Relaxed structures: BaSrO2

In BaSrO2, a fraction x of the O atoms was replaced by S. Every composition used one cell of 8 atoms with 4 of these sites, and the atoms and the lattice relaxed.

BaSrO2 (P4/mmm), relaxed in HSE06 (our DFT code):
{"group": "P4/mmm", "cell": {"a": 3.793, "c": 5.358}, "sites": [["Ba", "1d", 0.5, 0.5, 0.5], ["O", "1b", 0, 0, 0.5], ["O", "1c", 0.5, 0.5, 0], ["Sr", "1a", 0, 0, 0]]}

BaSrO2 (P4/mmm), relaxed in SG4 (VASP):
{"group": "P4/mmm", "cell": {"a": 3.772, "c": 5.329}, "sites": [["Ba", "1d", 0.5, 0.5, 0.5], ["O", "1b", 0, 0, 0.5], ["O", "1c", 0.5, 0.5, 0], ["Sr", "1a", 0, 0, 0]]}

BaSrO2 (P4/mmm), relaxed in PBEsol+D3 (SIESTA):
{"group": "P4/mmm", "cell": {"a": 3.758, "c": 5.305}, "sites": [["Ba", "1d", 0.5, 0.5, 0.5], ["O", "1b", 0, 0, 0.5], ["O", "1c", 0.5, 0.5, 0], ["Sr", "1a", 0, 0, 0]]}

Ba2Sr2SO3 (I4/mmm), unstable to distortion according to a learned potential, relaxed in PBEsol (our DFT code):
{"group": "I4/mmm", "cell": {"a": 5.748, "c": 10.711}, "sites": [["Ba", "4c", 0, 0.5, 0], ["O", "2b", 0, 0, 0.5], ["O", "4d", 0, 0.5, 0.25], ["S", "2a", 0, 0, 0], ["Sr", "4e", 0, 0, 0.2714]]}

Ba2Sr2SO3 (I4/mmm), unstable to distortion according to a learned potential, relaxed in r2SCAN (our DFT code):
{"group": "I4/mmm", "cell": {"a": 5.808, "c": 10.811}, "sites": [["Ba", "4c", 0, 0.5, 0], ["O", "2b", 0, 0, 0.5], ["O", "4d", 0, 0.5, 0.25], ["S", "2a", 0, 0, 0], ["Sr", "4e", 0, 0, 0.2717]]}

Ba2Sr2SO3 (I4/mmm), unstable to distortion according to a learned potential, relaxed in SG4 (VASP):
{"group": "I4/mmm", "cell": {"a": 5.75, "c": 10.732}, "sites": [["Ba", "4c", 0, 0.5, 0], ["O", "2b", 0, 0, 0.5], ["O", "4d", 0, 0.5, 0.25], ["S", "2a", 0, 0, 0], ["Sr", "4e", 0, 0, 0.2711]]}

BaSrSO (I-4m2), unstable to distortion according to a learned potential, relaxed in PBEsol (our DFT code):
{"group": "I-4m2", "cell": {"a": 5.887, "c": 11.241}, "sites": [["Ba", "4f", 0, 0.5, 0.0254], ["O", "2a", 0, 0, 0], ["O", "2c", 0, 0.5, 0.25], ["S", "2b", 0, 0, 0.5], ["S", "2d", 0, 0.5, 0.75], ["Sr", "4e", 0, 0, 0.2246]]}

BaSrSO (I-4m2), unstable to distortion according to a learned potential, relaxed in r2SCAN (our DFT code):
{"group": "I-4m2", "cell": {"a": 5.957, "c": 11.358}, "sites": [["Ba", "4f", 0, 0.5, 0.0257], ["O", "2a", 0, 0, 0], ["O", "2c", 0, 0.5, 0.25], ["S", "2b", 0, 0, 0.5], ["S", "2d", 0, 0.5, 0.75], ["Sr", "4e", 0, 0, 0.2242]]}

BaSrSO (I-4m2), unstable to distortion according to a learned potential, relaxed in LDA (VASP):
{"group": "I-4m2", "cell": {"a": 5.823, "c": 11.164}, "sites": [["Ba", "4f", 0, 0.5, 0.0255], ["O", "2a", 0, 0, 0], ["O", "2c", 0, 0.5, 0.25], ["S", "2b", 0, 0, 0.5], ["S", "2d", 0, 0.5, 0.75], ["Sr", "4e", 0, 0, 0.2248]]}

BaSrSO (I-4m2), unstable to distortion according to a learned potential, relaxed in SG4 (VASP):
{"group": "I-4m2", "cell": {"a": 5.889, "c": 11.249}, "sites": [["Ba", "4f", 0, 0.5, 0.0253], ["O", "2a", 0, 0, 0], ["O", "2c", 0, 0.5, 0.25], ["S", "2b", 0, 0, 0.5], ["S", "2d", 0, 0.5, 0.75], ["Sr", "4e", 0, 0, 0.2251]]}

BaSrSO (I-4m2), unstable to distortion according to a learned potential, relaxed in r2SCAN+rVV10 (our DFT code):
{"group": "I-4m2", "cell": {"a": 5.923, "c": 11.325}, "sites": [["Ba", "4f", 0, 0.5, 0.0257], ["O", "2a", 0, 0, 0], ["O", "2c", 0, 0.5, 0.25], ["S", "2b", 0, 0, 0.5], ["S", "2d", 0, 0.5, 0.75], ["Sr", "4e", 0, 0, 0.2244]]}

BaSrSO (I-4m2), unstable to distortion according to a learned potential, relaxed in PBEsol+D3 (SIESTA):
{"group": "I-4m2", "cell": {"a": 5.866, "c": 11.261}, "sites": [["Ba", "4f", 0, 0.5, 0.0251], ["O", "2a", 0, 0, 0], ["O", "2c", 0, 0.5, 0.25], ["S", "2b", 0, 0, 0.5], ["S", "2d", 0, 0.5, 0.75], ["Sr", "4e", 0, 0, 0.2248]]}

Ba2Sr2S3O (I4/mmm), unstable to distortion according to a learned potential, relaxed in PBEsol (our DFT code):
{"group": "I4/mmm", "cell": {"a": 6.073, "c": 11.727}, "sites": [["Ba", "4e", 0, 0, 0.2801], ["O", "2b", 0, 0, 0.5], ["S", "2a", 0, 0, 0], ["S", "4d", 0, 0.5, 0.25], ["Sr", "4c", 0, 0.5, 0]]}

Ba2Sr2S3O (I4/mmm), unstable to distortion according to a learned potential, relaxed in r2SCAN (our DFT code):
{"group": "I4/mmm", "cell": {"a": 6.154, "c": 11.863}, "sites": [["Ba", "4e", 0, 0, 0.2804], ["O", "2b", 0, 0, 0.5], ["S", "2a", 0, 0, 0], ["S", "4d", 0, 0.5, 0.25], ["Sr", "4c", 0, 0.5, 0]]}

Ba2Sr2S3O (I4/mmm), unstable to distortion according to a learned potential, relaxed in SG4 (VASP):
{"group": "I4/mmm", "cell": {"a": 6.073, "c": 11.735}, "sites": [["Ba", "4e", 0, 0, 0.28], ["O", "2b", 0, 0, 0.5], ["S", "2a", 0, 0, 0], ["S", "4d", 0, 0.5, 0.25], ["Sr", "4c", 0, 0.5, 0]]}
